Relaxed structures: La5Pb3Cl

In La5Pb3Cl, one Pb atom in 12 was replaced by Si or In. All runs used one cell of 36 atoms, in which the atoms and the lattice relaxed.

La5Pb3Cl (P63/mcm), relaxed in r2SCAN:
{"group": "P6_3/mcm", "cell": {"a": 9.749, "c": 6.969}, "sites": [["Cl", "2b", 0, 0, 0], ["La", "4d", "1/3", "2/3", 0], ["La", "6g", 0, 0.2603, 0.25], ["Pb", "6g", 0, 0.3852, 0.75]]}

La5Pb3Cl (P63/mcm), relaxed in r2SCAN+rVV10:
{"group": "P6_3/mcm", "cell": {"a": 9.708, "c": 6.904}, "sites": [["Cl", "2b", 0, 0, 0], ["La", "4d", "1/3", "2/3", 0], ["La", "6g", 0, 0.2602, 0.25], ["Pb", "6g", 0, 0.3851, 0.75]]}

Si substituting for Pb in La5Pb3Cl (P63/mcm), 1 in 12, relaxed in r2SCAN:
{"group": "Amm2", "cell": {"a": 13.921, "b": 16.771, "c": 9.708}, "sites": [["Cl", "4c", 0.1245, 0, 0.0023], ["Cl", "4c", 0.3733, 0, 0.9992], ["La", "2a", 0, 0, 0.2701], ["La", "2b", 0.5, 0, 0.2577], ["La", "4c", 0.244, 0, 0.7379], ["La", "4d", 0, 0.1265, 0.8648], ["La", "4e", 0.5, 0.1291, 0.8694], ["La", "8f", 0.1184, 0.1583, 0.502], ["La", "8f", 0.2478, 0.1314, 0.1299], ["La", "8f", 0.376, 0.1691, 0.4996], ["Pb", "2b", 0.5, 0, 0.6117], ["Pb", "4c", 0.2528, 0, 0.3849], ["Pb", "4d", 0, 0.1933, 0.1909], ["Pb", "4e", 0.5, 0.1928, 0.1933], ["Pb", "8f", 0.248, 0.1931, 0.8073], ["Si", "2a", 0, 0, 0.6195]]}

Si substituting for Pb in La5Pb3Cl (P63/mcm), 1 in 12, relaxed in PBEsol:
{"group": "Amm2", "cell": {"a": 13.538, "b": 16.594, "c": 9.6}, "sites": [["Cl", "4c", 0.1244, 0, 0.0032], ["Cl", "4c", 0.3732, 0, 0.998], ["La", "2a", 0, 0, 0.2682], ["La", "2b", 0.5, 0, 0.2549], ["La", "4c", 0.2424, 0, 0.7392], ["La", "4d", 0, 0.1258, 0.8666], ["La", "4e", 0.5, 0.1283, 0.8699], ["La", "8f", 0.1185, 0.1571, 0.5021], ["La", "8f", 0.2484, 0.1302, 0.1286], ["La", "8f", 0.3758, 0.1693, 0.5002], ["Pb", "2b", 0.5, 0, 0.6099], ["Pb", "4c", 0.2543, 0, 0.3854], ["Pb", "4d", 0, 0.1942, 0.1917], ["Pb", "4e", 0.5, 0.193, 0.1937], ["Pb", "8f", 0.247, 0.194, 0.8069], ["Si", "2a", 0, 0, 0.6206]]}

Si substituting for Pb in La5Pb3Cl (P63/mcm), 1 in 12, relaxed in r2SCAN+rVV10:
{"group": "Amm2", "cell": {"a": 13.795, "b": 16.703, "c": 9.669}, "sites": [["Cl", "4c", 0.1268, 0, 0.999], ["Cl", "4c", 0.3755, 0, 0.0026], ["La", "2a", 0, 0, 0.2572], ["La", "2b", 0.5, 0, 0.2694], ["La", "4c", 0.2561, 0, 0.7379], ["La", "4d", 0, 0.129, 0.8696], ["La", "4e", 0.5, 0.1265, 0.8651], ["La", "8f", 0.1238, 0.169, 0.4998], ["La", "8f", 0.2521, 0.1313, 0.1298], ["La", "8f", 0.3818, 0.1584, 0.5019], ["Pb", "2a", 0, 0, 0.6116], ["Pb", "4c", 0.247, 0, 0.3848], ["Pb", "4d", 0, 0.1928, 0.1934], ["Pb", "4e", 0.5, 0.1934, 0.1908], ["Pb", "8f", 0.2521, 0.1932, 0.8074], ["Si", "2b", 0.5, 0, 0.6197]]}
